Relaxed structures: TiBrI2

A uniaxial stress strained TiBrI2 along [010]. Positive strain is tensile. Indices refer to the conventional cell of the ordered crystal (Ama2). On the hexagonal axes of the simpler crystal in which Br and I aren't told apart, [010] is of the type <11-20>. The atoms and the rest of the lattice relaxed, so that the only stress is the imposed one.

TiBrI2 (Ama2), spin-polarized, relaxed in rVV10 (doubtful):
{"group": "Ama2", "cell": {"a": 6.233, "b": 7.072, "c": 12.006}, "sites": [["Br", "4b", 0.25, 0.3593, 0.6546], ["I", "4b", 0.25, 0.3306, 0.0061], ["I", "4b", 0.25, 0.3324, 0.3348], ["Ti", "4a", 0, 0, 0.0006]]}

TiBrI2 (Ama2), +1% uniaxial strain along [010], spin-polarized, relaxed in r2SCAN+D3(BJ):
{"group": "Ama2", "cell": {"a": 6.503, "b": 7.101, "c": 11.984}, "sites": [["Br", "4b", 0.25, 0.3642, 0.6508], ["I", "4b", 0.25, 0.3197, 0.0033], ["I", "4b", 0.25, 0.3443, 0.3389], ["Ti", "4a", 0, 0, 0.0032]]}

TiBrI2 (Ama2), +1% uniaxial strain along [010], spin-polarized, relaxed in rVV10 (doubtful):
{"group": "Ama2", "cell": {"a": 6.226, "b": 7.143, "c": 11.98}, "sites": [["Br", "4b", 0.25, 0.361, 0.6551], ["I", "4b", 0.25, 0.3282, 0.0058], ["I", "4b", 0.25, 0.3333, 0.3346], ["Ti", "4a", 0, 0, 0.0006]]}

TiBrI2 (Ama2), +2% uniaxial strain along [010], spin-polarized, relaxed in r2SCAN+D3(BJ):
{"group": "Ama2", "cell": {"a": 6.5, "b": 7.172, "c": 11.963}, "sites": [["Br", "4b", 0.25, 0.3659, 0.6512], ["I", "4b", 0.25, 0.317, 0.003], ["I", "4b", 0.25, 0.3451, 0.3388], ["Ti", "4a", 0, 0, 0.0032]]}

TiBrI2 (Ama2), +2% uniaxial strain along [010], spin-polarized, relaxed in rVV10 (doubtful):
{"group": "Ama2", "cell": {"a": 6.219, "b": 7.214, "c": 11.955}, "sites": [["Br", "4b", 0.25, 0.3627, 0.6556], ["I", "4b", 0.25, 0.3257, 0.0054], ["I", "4b", 0.25, 0.3342, 0.3345], ["Ti", "4a", 0, 0, 0.0006]]}

TiBrI2 (Ama2), +3% uniaxial strain along [010], spin-polarized, relaxed in r2SCAN+D3(BJ):
{"group": "Ama2", "cell": {"a": 6.497, "b": 7.242, "c": 11.943}, "sites": [["Br", "4b", 0.25, 0.3676, 0.6516], ["I", "4b", 0.25, 0.3143, 0.0027], ["I", "4b", 0.25, 0.346, 0.3386], ["Ti", "4a", 0, 0, 0.0032]]}

TiBrI2 (Ama2), +3% uniaxial strain along [010], spin-polarized, relaxed in rVV10 (doubtful):
{"group": "Ama2", "cell": {"a": 6.212, "b": 7.285, "c": 11.931}, "sites": [["Br", "4b", 0.25, 0.3644, 0.6561], ["I", "4b", 0.25, 0.3232, 0.0051], ["I", "4b", 0.25, 0.3351, 0.3343], ["Ti", "4a", 0, 0, 0.0007]]}

TiBrI2 (Ama2), +3% uniaxial strain along [010], other dimensions held, spin-polarized, relaxed in r2SCAN+D3(BJ):
{"group": "Ama2", "cell": {"a": 6.507, "b": 7.242, "c": 12.008}, "sites": [["Br", "4b", 0.25, 0.3675, 0.6506], ["I", "4b", 0.25, 0.3142, 0.003], ["I", "4b", 0.25, 0.3462, 0.3394], ["Ti", "4a", 0, 0, 0.0031]]}

TiBrI2 (Ama2), +3% uniaxial strain along [010], other dimensions held, spin-polarized, relaxed in rVV10 (doubtful):
{"group": "Ama2", "cell": {"a": 6.233, "b": 7.285, "c": 12.007}, "sites": [["Br", "4b", 0.25, 0.3646, 0.6549], ["I", "4b", 0.25, 0.3229, 0.0055], ["I", "4b", 0.25, 0.3353, 0.3352], ["Ti", "4a", 0, 0, 0.0006]]}
